Relaxed structures: ScRhSi3

Films of ScRhSi3 with (100) faces were cut to different thicknesses. Each has the bulk's composition, and bare surfaces. Indices refer to the conventional cell of the ordered crystal (Cmmm). The in-plane lattice was held at the bulk's, and all atoms relaxed.

ScRhSi3 (Cmmm), relaxed in PBEsol:
{"group": "Cmmm", "cell": {"a": 3.904, "b": 21.525, "c": 3.864}, "sites": [["Rh", "4j", 0, 0.387, 0.5], ["Sc", "4i", 0, 0.1728, 0], ["Si", "4i", 0, 0.446, 0], ["Si", "4j", 0, 0.0543, 0.5], ["Si", "4j", 0, 0.2808, 0.5]]}

The (100) surface of ScRhSi3 (Cmmm), 3.9 Å film, relaxed in r2SCAN:
20
Lattice="21.5154 0 0 0 3.9081 0 0 0 14.9518" pbc="T T F"
Rh 2.597 1.954 6.072
Rh 18.919 1.954 6.072
Si 1.197 0 6.388
Si 20.318 0 6.388
Si 4.943 1.954 6.421
Si 16.573 1.954 6.421
Si 9.523 1.954 6.898
Si 11.992 1.954 6.898
Sc 7.188 0 7.039
Sc 14.328 0 7.039
Sc 3.57 0 7.913
Sc 17.945 0 7.913
Si 1.235 1.954 8.054
Si 20.281 1.954 8.054
Si 5.815 1.954 8.531
Si 15.7 1.954 8.531
Si 9.561 0 8.564
Si 11.955 0 8.564
Rh 8.161 1.954 8.88
Rh 13.354 1.954 8.88

The (100) surface of ScRhSi3 (Cmmm), 3.9 Å film, relaxed in PBEsol:
20
Lattice="21.5249 0 0 0 3.8641 0 0 0 14.9518" pbc="T T F"
Rh 2.61 1.932 6.088
Rh 18.915 1.932 6.088
Si 1.199 0 6.384
Si 20.326 0 6.384
Si 4.959 1.932 6.41
Si 16.566 1.932 6.41
Si 9.524 1.932 6.884
Si 12.001 1.932 6.884
Sc 7.181 0 7.05
Sc 14.344 0 7.05
Sc 3.581 0 7.902
Sc 17.943 0 7.902
Si 1.239 1.932 8.068
Si 20.286 1.932 8.068
Si 5.804 1.932 8.542
Si 15.721 1.932 8.542
Si 9.563 0 8.567
Si 11.962 0 8.567
Rh 8.152 1.932 8.864
Rh 13.372 1.932 8.864

The (100) surface of ScRhSi3 (Cmmm), 5.9 Å film, relaxed in r2SCAN:
30
Lattice="21.5154 0 0 0 3.9081 0 0 0 16.9036" pbc="T T F"
Si 4.901 1.954 6.412
Si 16.615 1.954 6.412
Si 1.228 0 6.455
Si 20.288 0 6.455
Si 9.557 1.954 6.455
Si 11.958 1.954 6.455
Sc 7.026 0 6.643
Sc 14.49 0 6.643
Rh 2.473 1.954 6.593
Rh 19.043 1.954 6.593
Sc 3.839 0 8.452
Si 9.62 0 8.452
Si 11.895 0 8.452
Sc 17.676 0 8.452
Si 1.163 1.954 8.452
Si 5.986 1.954 8.452
Rh 8.312 1.954 8.452
Rh 13.203 1.954 8.452
Si 15.53 1.954 8.452
Si 20.352 1.954 8.452
Sc 7.026 0 10.261
Sc 14.49 0 10.261
Rh 2.473 1.954 10.311
Rh 19.043 1.954 10.311
Si 1.228 0 10.449
Si 20.288 0 10.449
Si 9.557 1.954 10.449
Si 11.958 1.954 10.449
Si 4.901 1.954 10.492
Si 16.615 1.954 10.492

The (100) surface of ScRhSi3 (Cmmm), 5.9 Å film, relaxed in PBEsol:
30
Lattice="21.5249 0 0 0 3.8641 0 0 0 16.9036" pbc="T T F"
Si 4.91 1.932 6.393
Si 16.614 1.932 6.393
Si 1.223 0 6.534
Si 20.302 0 6.534
Si 9.559 1.932 6.458
Si 11.966 1.932 6.458
Rh 2.507 1.932 6.599
Rh 19.018 1.932 6.599
Sc 7.046 0 6.669
Sc 14.479 0 6.669
Sc 3.813 0 8.452
Si 9.626 0 8.452
Si 11.899 0 8.452
Sc 17.712 0 8.452
Si 1.164 1.932 8.452
Si 5.978 1.932 8.452
Rh 8.306 1.932 8.452
Rh 13.219 1.932 8.452
Si 15.546 1.932 8.452
Si 20.36 1.932 8.452
Sc 7.046 0 10.235
Sc 14.479 0 10.235
Rh 2.507 1.932 10.305
Rh 19.018 1.932 10.305
Si 1.223 0 10.37
Si 20.302 0 10.37
Si 9.559 1.932 10.445
Si 11.966 1.932 10.445
Si 4.91 1.932 10.511
Si 16.614 1.932 10.511

The (100) surface of ScRhSi3 (Cmmm), 7.8 Å film, relaxed in r2SCAN:
40
Lattice="21.5154 0 0 0 3.9081 0 0 0 18.8554" pbc="T T F"
Si 1.198 0 6.326
Si 20.317 0 6.326
Rh 2.531 1.954 6.403
Si 5.002 1.954 6.436
Si 16.514 1.954 6.436
Rh 18.984 1.954 6.403
Si 9.513 1.954 6.532
Si 12.003 1.954 6.532
Sc 7.169 0 6.69
Sc 14.347 0 6.69
Si 1.167 1.954 8.214
Si 20.348 1.954 8.214
Sc 3.795 0 8.27
Si 9.603 0 8.254
Si 11.913 0 8.254
Sc 17.721 0 8.27
Si 6.065 1.954 8.486
Si 15.45 1.954 8.486
Rh 8.361 1.954 8.708
Rh 13.155 1.954 8.708
Rh 2.397 1.954 10.148
Rh 19.118 1.954 10.148
Si 4.693 1.954 10.369
Si 16.823 1.954 10.369
Si 1.155 0 10.601
Sc 6.963 0 10.585
Sc 14.553 0 10.585
Si 20.36 0 10.601
Si 9.591 1.954 10.641
Si 11.925 1.954 10.641
Sc 3.589 0 12.165
Sc 17.927 0 12.165
Si 1.245 1.954 12.324
Si 20.27 1.954 12.324
Si 5.756 1.954 12.42
Si 15.76 1.954 12.42
Si 9.559 0 12.53
Si 11.956 0 12.53
Rh 8.227 1.954 12.453
Rh 13.289 1.954 12.453

The (100) surface of ScRhSi3 (Cmmm), 7.8 Å film, relaxed in PBEsol:
40
Lattice="21.5249 0 0 0 3.8641 0 0 0 18.8554" pbc="T T F"
Si 1.206 0 6.359
Si 20.319 0 6.359
Rh 2.551 1.932 6.434
Si 5.004 1.932 6.421
Si 16.521 1.932 6.421
Rh 18.974 1.932 6.434
Si 9.516 1.932 6.552
Si 12.008 1.932 6.552
Sc 7.178 0 6.724
Sc 14.346 0 6.724
Si 1.162 1.932 8.236
Si 20.363 1.932 8.236
Sc 3.802 0 8.279
Si 9.608 0 8.302
Si 11.917 0 8.302
Sc 17.723 0 8.279
Si 6.053 1.932 8.479
Si 15.472 1.932 8.479
Rh 8.343 1.932 8.709
Rh 13.182 1.932 8.709
Rh 2.42 1.932 10.146
Rh 19.105 1.932 10.146
Si 4.71 1.932 10.376
Si 16.815 1.932 10.376
Si 1.154 0 10.554
Sc 6.96 0 10.576
Sc 14.564 0 10.576
Si 20.371 0 10.554
Si 9.601 1.932 10.62
Si 11.924 1.932 10.62
Sc 3.584 0 12.132
Sc 17.941 0 12.132
Si 1.246 1.932 12.303
Si 20.279 1.932 12.303
Si 5.758 1.932 12.434
Rh 8.212 1.932 12.422
Rh 13.313 1.932 12.422
Si 15.767 1.932 12.434
Si 9.557 0 12.496
Si 11.968 0 12.496
